Relaxed structures: Sc6WO12

Shear strain was applied to Sc6WO12 between [1-100] and [0001]. The strain is the decrease of the right angle between them, in hundredths of a radian. Only the atoms relaxed in the strained cells.

Sc6WO12 (R-3), relaxed in HSE06 (our DFT code):
{"group": "R-3", "cell": {"a": 9.235, "c": 8.716}, "sites": [["O", "18f", 0.0228, 0.1834, 0.8798], ["O", "18f", 0.0238, 0.2171, 0.3948], ["Sc", "18f", 0.0324, 0.2491, 0.6391], ["W", "3a", 0, 0, 0]]}

Sc6WO12 (R-3), relaxed in LDA (SIESTA):
{"group": "R-3", "cell": {"a": 9.12, "c": 8.621}, "sites": [["O", "18f", 0.0254, 0.217, 0.3945], ["O", "18f", 0.0274, 0.188, 0.8789], ["Sc", "18f", 0.0342, 0.2513, 0.6384], ["W", "3a", 0, 0, 0]]}

Sc6WO12 (R-3), +1.8% shear strain between [1-100] and [0001], relaxed in HSE06 (our DFT code):
{"group": "P-1", "cell": {"a": 6.026, "b": 6.095, "c": 6.095, "alpha": 98.5, "beta": 99.26, "gamma": 99.26}, "sites": [["O", "2i", 0.0404, 0.6978, 0.9025], ["O", "2i", 0.0959, 0.9584, 0.3034], ["O", "2i", 0.1775, 0.4178, 0.5877], ["O", "2i", 0.3054, 0.0984, 0.9607], ["O", "2i", 0.4121, 0.8219, 0.5811], ["O", "2i", 0.4191, 0.5887, 0.1774], ["Sc", "2i", 0.145, 0.6094, 0.3286], ["Sc", "2i", 0.3266, 0.1427, 0.6105], ["Sc", "2i", 0.39, 0.6697, 0.8547], ["W", "1a", 0, 0, 0]]}

Sc6WO12 (R-3), +1.8% shear strain between [1-100] and [0001], relaxed in PBEsol (our DFT code):
{"group": "P-1", "cell": {"a": 6.004, "b": 6.073, "c": 6.073, "alpha": 98.46, "beta": 99.23, "gamma": 99.23}, "sites": [["O", "2i", 0.0396, 0.6948, 0.9033], ["O", "2i", 0.0947, 0.9587, 0.3064], ["O", "2i", 0.1776, 0.4182, 0.5862], ["O", "2i", 0.3085, 0.0973, 0.9612], ["O", "2i", 0.4137, 0.8219, 0.5807], ["O", "2i", 0.4196, 0.5875, 0.1775], ["Sc", "2i", 0.1452, 0.6116, 0.3287], ["Sc", "2i", 0.3266, 0.1427, 0.6128], ["Sc", "2i", 0.3878, 0.6694, 0.8545], ["W", "1a", 0, 0, 0]]}

Sc6WO12 (R-3), +1.8% shear strain between [1-100] and [0001], relaxed in r2SCAN (our DFT code):
{"group": "P-1", "cell": {"a": 6.031, "b": 6.1, "c": 6.1, "alpha": 98.48, "beta": 99.24, "gamma": 99.24}, "sites": [["O", "2i", 0.0399, 0.6963, 0.9037], ["O", "2i", 0.0946, 0.9587, 0.3048], ["O", "2i", 0.1775, 0.4178, 0.5867], ["O", "2i", 0.3069, 0.0971, 0.961], ["O", "2i", 0.413, 0.822, 0.581], ["O", "2i", 0.4192, 0.5879, 0.1774], ["Sc", "2i", 0.1449, 0.6102, 0.328], ["Sc", "2i", 0.3259, 0.1426, 0.6113], ["Sc", "2i", 0.3892, 0.6702, 0.8547], ["W", "1a", 0, 0, 0]]}

Sc6WO12 (R-3), +3.6% shear strain between [1-100] and [0001], relaxed in HSE06 (our DFT code):
{"group": "P-1", "cell": {"a": 5.98, "b": 6.118, "c": 6.118, "alpha": 98.0, "beta": 99.52, "gamma": 99.52}, "sites": [["O", "2i", 0.0402, 0.6993, 0.9023], ["O", "2i", 0.0942, 0.9573, 0.3033], ["O", "2i", 0.1773, 0.417, 0.5872], ["O", "2i", 0.3072, 0.0994, 0.962], ["O", "2i", 0.4124, 0.8215, 0.5807], ["O", "2i", 0.4195, 0.5893, 0.1771], ["Sc", "2i", 0.1458, 0.609, 0.3287], ["Sc", "2i", 0.3244, 0.1411, 0.6111], ["Sc", "2i", 0.3899, 0.6679, 0.8538], ["W", "1a", 0, 0, 0]]}

Sc6WO12 (R-3), +3.6% shear strain between [1-100] and [0001], relaxed in PBEsol (our DFT code):
{"group": "P-1", "cell": {"a": 5.959, "b": 6.096, "c": 6.096, "alpha": 97.96, "beta": 99.49, "gamma": 99.49}, "sites": [["O", "2i", 0.0392, 0.6962, 0.903], ["O", "2i", 0.093, 0.9575, 0.3063], ["O", "2i", 0.1775, 0.4174, 0.5856], ["O", "2i", 0.3103, 0.0982, 0.9624], ["O", "2i", 0.4141, 0.8215, 0.5804], ["O", "2i", 0.4202, 0.5883, 0.1771], ["Sc", "2i", 0.146, 0.6111, 0.3289], ["Sc", "2i", 0.3243, 0.1409, 0.6134], ["Sc", "2i", 0.3877, 0.6675, 0.8534], ["W", "1a", 0, 0, 0]]}

Sc6WO12 (R-3), +3.6% shear strain between [1-100] and [0001], relaxed in r2SCAN (our DFT code):
{"group": "P-1", "cell": {"a": 5.986, "b": 6.124, "c": 6.124, "alpha": 97.98, "beta": 99.5, "gamma": 99.5}, "sites": [["O", "2i", 0.0396, 0.6977, 0.9034], ["O", "2i", 0.0929, 0.9576, 0.3047], ["O", "2i", 0.1773, 0.417, 0.5862], ["O", "2i", 0.3087, 0.0981, 0.9623], ["O", "2i", 0.4133, 0.8216, 0.5807], ["O", "2i", 0.4197, 0.5885, 0.177], ["Sc", "2i", 0.1457, 0.6098, 0.3282], ["Sc", "2i", 0.3238, 0.1409, 0.6119], ["Sc", "2i", 0.3891, 0.6683, 0.8537], ["W", "1a", 0, 0, 0]]}

Sc6WO12 (R-3), +5.4% shear strain between [1-100] and [0001], relaxed in HSE06 (our DFT code):
{"group": "P-1", "cell": {"a": 5.935, "b": 6.141, "c": 6.141, "alpha": 97.5, "beta": 99.79, "gamma": 99.79}, "sites": [["O", "2i", 0.04, 0.7008, 0.9023], ["O", "2i", 0.0924, 0.9562, 0.3033], ["O", "2i", 0.1771, 0.4162, 0.5866], ["O", "2i", 0.3091, 0.1002, 0.9634], ["O", "2i", 0.4127, 0.8211, 0.5804], ["O", "2i", 0.42, 0.5899, 0.1767], ["Sc", "2i", 0.1467, 0.6086, 0.329], ["Sc", "2i", 0.3222, 0.1394, 0.6117], ["Sc", "2i", 0.3898, 0.6662, 0.8528], ["W", "1a", 0, 0, 0]]}

Sc6WO12 (R-3), +5.4% shear strain between [1-100] and [0001], relaxed in PBEsol (our DFT code):
{"group": "P-1", "cell": {"a": 5.913, "b": 6.119, "c": 6.119, "alpha": 97.46, "beta": 99.75, "gamma": 99.75}, "sites": [["O", "2i", 0.0388, 0.6976, 0.9027], ["O", "2i", 0.0912, 0.9563, 0.3062], ["O", "2i", 0.1774, 0.4166, 0.585], ["O", "2i", 0.3123, 0.099, 0.9637], ["O", "2i", 0.4146, 0.8212, 0.5801], ["O", "2i", 0.4207, 0.589, 0.1767], ["Sc", "2i", 0.1469, 0.6107, 0.3291], ["Sc", "2i", 0.322, 0.1392, 0.614], ["Sc", "2i", 0.3876, 0.6656, 0.8523], ["W", "1a", 0, 0, 0]]}

Sc6WO12 (R-3), +5.4% shear strain between [1-100] and [0001], relaxed in r2SCAN (our DFT code):
{"group": "P-1", "cell": {"a": 5.94, "b": 6.147, "c": 6.147, "alpha": 97.48, "beta": 99.76, "gamma": 99.76}, "sites": [["O", "2i", 0.0393, 0.6992, 0.9033], ["O", "2i", 0.0912, 0.9565, 0.3046], ["O", "2i", 0.1772, 0.4162, 0.5855], ["O", "2i", 0.3106, 0.0989, 0.9636], ["O", "2i", 0.4137, 0.8212, 0.5804], ["O", "2i", 0.4202, 0.5891, 0.1766], ["Sc", "2i", 0.1466, 0.6094, 0.3284], ["Sc", "2i", 0.3216, 0.1392, 0.6126], ["Sc", "2i", 0.389, 0.6665, 0.8527], ["W", "1a", 0, 0, 0]]}

Sc6WO12 (R-3), +5.4% shear strain between [1-100] and [0001], relaxed in LDA (SIESTA):
{"group": "P-1", "cell": {"a": 5.864, "b": 6.068, "c": 6.068, "alpha": 97.46, "beta": 99.74, "gamma": 99.74}, "sites": [["O", "2i", 0.0376, 0.6951, 0.9047], ["O", "2i", 0.0889, 0.9562, 0.3083], ["O", "2i", 0.1773, 0.4173, 0.5842], ["O", "2i", 0.3146, 0.0961, 0.9636], ["O", "2i", 0.4154, 0.8214, 0.5795], ["O", "2i", 0.4218, 0.5888, 0.1763], ["Sc", "2i", 0.1468, 0.6113, 0.3277], ["Sc", "2i", 0.3209, 0.139, 0.6145], ["Sc", "2i", 0.3868, 0.6665, 0.8521], ["W", "1a", 0, 0, 0]]}
